Computed properties of Sc2NbSb (Ama2)

This crystal was modelled from Ti2NbSb (Ama2) by replacing Ti by Sc.

How was it computed?
VASP relaxed the cell in r2SCAN, with PBE PAW potentials (Sc_sv, Nb_sv, Sb), a 450 eV cutoff, Gaussian smearing of 0.1 eV. That geometry also served for v2-sregTM (VASP). A copy was also relaxed with PBEsol (VASP) and the machine-learned potential PET-OMAD-S.

Computing times, on virtual CPUs of a shared AMD EPYC server
Method | k-points | One run
r2SCAN (VASP) | 8×8×8 | 5.2 min on 2 CPUs
PBEsol (VASP) | 8×8×8 | 2.8 min on 2 CPUs
v2-sregTM (VASP) | 8×8×8 | 4.2 min on 2 CPUs
PET-OMAD-S | n/a | under 1 s on 1 CPU
One run is the wall time to compute the 8-atom cell from scratch, at fixed geometry with those k-points, plus any analysis of its bands, orbitals and charges, which differs between methods.

v2-sregTM is a simplified and regularised form of Tao and Mo's meta-GGA. The density of states is a broadened average over interpolated bands, and can be 20% or more from the value at the Fermi level itself.

Where are the atoms?
Orthorhombic, Ama2 (No. 40), with a = 5.530 Å, b = 7.795 Å, c = 7.740 Å
Sc 4a (0, 0, 0.005), 4b (1/4, 0.370, 0.111)
Nb 4b (1/4, 0.117, 0.362)
Sb 4b (3/4, 0.250, 0.242)

What does the calculation predict?
Method | Formation energy (eV/atom) | Volume per atom (Å³) | Bulk modulus (GPa) | Density of states at E_F (states/eV per atom)
r2SCAN | −0.397 | 20.85 | n/a | 0.92
PBEsol | −0.378 | 20.10 | n/a | 1.09
PET-OMAD-S | −0.395 | 20.09 | 88 | n/a
v2-sregTM | n/a | n/a | n/a | 1.05

It has no band gap in r2SCAN, and the states at the Fermi level are mainly Sc d and Nb d.

What is known of its stability?
At 0 K, PET-OMAD-S finds no imaginary vibration in a supercell of 64 atoms.